Relaxed structures: AlVAs2I2

A uniaxial stress strained AlVAs2I2 along [100]. Positive strain is tensile. Indices refer to the conventional cell of the ordered crystal (Amm2). The atoms and the rest of the lattice relaxed, so that the only stress is the imposed one.

AlVAs2I2 (Amm2), -3% uniaxial strain along [100], spin-polarized, relaxed in PBE+D3(BJ) (VASP):
{"group": "Pmm2", "cell": {"a": 3.844, "b": 11.823, "c": 6.44}, "sites": [["Al", "1b", 0, 0.5, 0.6677], ["Al", "1d", 0.5, 0.5, 0.1677], ["As", "2g", 0, 0.3888, 0.0064], ["As", "2h", 0.5, 0.3888, 0.5064], ["I", "2g", 0, 0.1484, 0.6609], ["I", "2h", 0.5, 0.1484, 0.1608], ["V", "1a", 0, 0, 0.9979], ["V", "1c", 0.5, 0, 0.4976]]}

AlVAs2I2 (Amm2), -1.5% uniaxial strain along [100], spin-polarized, relaxed in PBE+D3(BJ) (VASP):
{"group": "Pmm2", "cell": {"a": 3.84, "b": 12.006, "c": 6.441}, "sites": [["Al", "1b", 0, 0.5, 0.6677], ["Al", "1d", 0.5, 0.5, 0.1677], ["As", "2g", 0, 0.3903, 0.0062], ["As", "2h", 0.5, 0.3903, 0.5062], ["I", "2g", 0, 0.147, 0.6611], ["I", "2h", 0.5, 0.147, 0.161], ["V", "1a", 0, 0, 0.998], ["V", "1c", 0.5, 0, 0.4978]]}

AlVAs2I2 (Amm2), +1.5% uniaxial strain along [100], spin-polarized, relaxed in PBE+D3(BJ) (VASP):
{"group": "Amm2", "cell": {"a": 12.372, "b": 3.835, "c": 6.442}, "sites": [["Al", "2b", 0.5, 0, 0.6669], ["As", "4c", 0.3934, 0, 0.0051], ["I", "4c", 0.1439, 0, 0.662], ["V", "2a", 0, 0, 0.9989]]}

AlVAs2I2 (Amm2), +3% uniaxial strain along [100], spin-polarized, relaxed in PBE+D3(BJ) (VASP):
{"group": "Amm2", "cell": {"a": 12.555, "b": 3.835, "c": 6.443}, "sites": [["Al", "2b", 0.5, 0, 0.6668], ["As", "4c", 0.3949, 0, 0.0049], ["I", "4c", 0.1422, 0, 0.6622], ["V", "2a", 0, 0, 0.999]]}

AlVAs2I2 (Amm2), +3% uniaxial strain along [100], other dimensions held, spin-polarized, relaxed in PBE+D3(BJ) (VASP):
{"group": "Pmm2", "cell": {"a": 3.838, "b": 12.555, "c": 6.438}, "sites": [["Al", "1b", 0, 0.5, 0.6677], ["Al", "1d", 0.5, 0.5, 0.1678], ["As", "2g", 0, 0.395, 0.0062], ["As", "2h", 0.5, 0.3949, 0.5062], ["I", "2g", 0, 0.1421, 0.661], ["I", "2h", 0.5, 0.1424, 0.1608], ["V", "1a", 0, 0, 0.9988], ["V", "1c", 0.5, 0, 0.4971]]}
